Relaxed structures: InVO4

In InVO4, one In atom in 4 was replaced by P or Re. All runs used one cell of 24 atoms, in which the atoms and the lattice relaxed.

P substituting for In in InVO4 (P2/c), 1 in 4, spin-polarized, relaxed in r2SCAN:
24
Lattice="-4.5589 0 -5.123 4.6704 0 -4.8013 4.6147 -6.0765 0.1608" pbc="T T T"
V 2.405 -3.368 -8.603
In 0.103 -0.847 -8.467
O 3.48 -2.327 -7.692
O 1.498 -3.987 -7.321
O 3.989 -5.306 -7.148
O 1.406 -1.16 -6.828
P 4.684 -4.527 -6.042
V 2.497 -1.997 -5.928
O -1.267 -1.16 -5.577
O 3.573 -3.65 -5.36
O 3.514 -0.821 -5.192
O -1.359 -3.987 -5.085
O 5.38 -5.306 -4.935
O 1.422 -2.491 -4.619
O 1.167 -5.331 -4.449
O 5.889 -2.327 -4.391
In 0.037 -0.847 -3.938
V 2.349 -4.09 -3.641
O 3.531 -5.331 -2.833
O 3.276 -2.491 -2.664
O 1.184 -0.821 -2.091
O 1.125 -3.65 -1.922
V 2.201 -1.997 -1.354
In 4.629 -5.101 -1.08

P substituting for In in InVO4 (P2/c), 1 in 4, spin-polarized, relaxed in PBEsol:
24
Lattice="-4.5489 0 -5.0699 4.6922 0 -4.7801 4.6205 -6.0196 0.1449" pbc="T T T"
V 2.436 -3.359 -8.546
In 0.069 -0.884 -8.404
O 3.515 -2.305 -7.649
O 1.524 -3.889 -7.205
O 3.973 -5.252 -7.124
O 1.395 -1.129 -6.786
P 4.71 -4.499 -6.011
V 2.51 -1.996 -5.94
O -1.215 -1.129 -5.526
O 3.596 -3.632 -5.291
O 3.547 -0.801 -5.192
O -1.345 -3.889 -5.107
O 5.447 -5.252 -4.899
O 1.463 -2.508 -4.583
O 1.187 -5.239 -4.361
O 5.906 -2.305 -4.374
In 0.11 -0.884 -3.909
V 2.364 -4.055 -3.621
O 3.541 -5.239 -2.881
O 3.265 -2.508 -2.66
O 1.181 -0.801 -2.051
O 1.132 -3.632 -1.952
V 2.218 -1.996 -1.303
In 4.638 -5.052 -1.086

Re substituting for In in InVO4 (P2/c), 1 in 4, spin-polarized, relaxed in r2SCAN:
24
Lattice="-4.4627 0 -5.0116 4.8317 0 -4.9393 4.6472 -5.6127 0.0362" pbc="T T T"
V 2.646 -3.68 -8.689
In 0.273 -1.066 -8.693
O 3.841 -4.867 -7.85
O 3.573 -2.202 -7.714
O 1.564 -3.302 -7.216
O 1.37 -0.617 -6.88
Re 4.878 -4.67 -6.183
V 2.549 -1.833 -6.235
O -0.909 -0.617 -5.559
O 3.678 -0.72 -5.5
O 3.594 -3.512 -5.33
O -1.103 -3.302 -5.223
O 1.584 -2.293 -4.719
O 6.183 -2.202 -4.653
O 5.915 -4.867 -4.516
O 1.31 -4.914 -4.409
V 2.462 -3.805 -3.713
In 0.188 -1.066 -3.746
O 3.614 -4.914 -3.018
O 3.34 -2.293 -2.708
O 1.33 -3.512 -2.097
O 1.246 -0.72 -1.927
In 4.693 -4.544 -1.208
V 2.375 -1.833 -1.192

Re substituting for In in InVO4 (P2/c), 1 in 4, spin-polarized, relaxed in PBEsol:
24
Lattice="-4.4417 0 -5.0115 4.8173 0 -4.9465 4.6295 -5.6098 0.0325" pbc="T T T"
V 2.643 -3.665 -8.697
In 0.284 -1.068 -8.707
O 3.822 -4.831 -7.832
O 3.554 -2.21 -7.735
O 1.564 -3.299 -7.218
O 1.358 -0.607 -6.875
Re 4.864 -4.673 -6.191
V 2.527 -1.844 -6.239
O -0.888 -0.607 -5.573
O 3.669 -0.723 -5.506
O 3.594 -3.522 -5.344
O -1.094 -3.299 -5.229
O 1.58 -2.296 -4.717
O 5.907 -4.831 -4.55
O 6.175 -2.21 -4.648
O 1.296 -4.913 -4.402
V 2.456 -3.794 -3.718
In 0.185 -1.068 -3.741
O 3.615 -4.913 -3.034
O 3.331 -2.296 -2.719
O 1.318 -3.522 -2.092
O 1.242 -0.723 -1.93
In 4.676 -4.56 -1.212
V 2.384 -1.844 -1.197
